Crystal record: Ti2Pb (Cmcm)

This crystal was built from Ti2In (Cmcm) by replacing In by Pb.

How was it computed?
r2SCAN: meta-GGA DFT (our DFT code), gave the structure
HSE06: hybrid DFT (our DFT code), relaxed for itself
PBEsol: plane-wave DFT (our DFT code), relaxed for itself

Computing times, on virtual CPUs of a shared AMD EPYC server
Method | k-points | One run
r2SCAN (our DFT code) | 12×8×12 | 2 min on 1 CPU
PBEsol (our DFT code) | 12×8×12 | 86 s on 1 CPU
MS-PBEl (VASP) | 12×8×12 | not given
r2SCAN+SOC (our DFT code) | 12×8×12 | 98 s on 2 CPUs
HSE06 (our DFT code) | 10×7×10 | 68 s on 8 CPUs
One run is the wall time to compute the 6-atom cell from scratch, at fixed geometry with those k-points, plus any analysis of its bands, orbitals and charges, which differs between methods.

HSE06 tends to make a metal's bands too wide and its moments too large, so a GGA is often nearer to measurement. The density of states is a broadened average over interpolated bands, and can be 20% or more from the value at the Fermi level itself.

Where are the atoms?
The crystal is orthorhombic (Cmcm). Its primitive cell in JSON:
{"lattice_angstrom": [[0.7636, -3.5542, 0.0], [0.0, 0.0, 4.5208], [-6.4192, -3.2382, 0.0]], "species": ["Ti", "Ti", "Ti", "Ti", "Pb", "Pb"], "fractional": [[0.0774, 0.75, 0.8452], [0.9226, 0.25, 0.1548], [0.7388, 0.75, 0.5224], [0.2612, 0.25, 0.4776], [0.4006, 0.75, 0.1988], [0.5994, 0.25, 0.8012]]}

What does the calculation predict?
Property | r2SCAN | HSE06 | PBEsol
Formation energy (eV/atom) | −0.115 | −0.071 | −0.111
Volume per atom (Å³) | 19.05 | 18.89 | 18.55
Bulk modulus (GPa) | n/a | 112 | 112
Density of states at E_F (states/eV per atom) | 1.15 | 0.72 | 1.16
Shear modulus (GPa) | n/a | 35 | 47
Debye temperature from elasticity (K) | n/a | 250 | 288

It has no band gap in r2SCAN, and the states at the Fermi level are mainly Ti d. It has none in HSE06 either. The hybrid HISS+SOC in our DFT code has no result, as it relaxes the crystal to another structure.

What is known of its stability?
At 0 K, r2SCAN finds no imaginary vibration at the zone centre.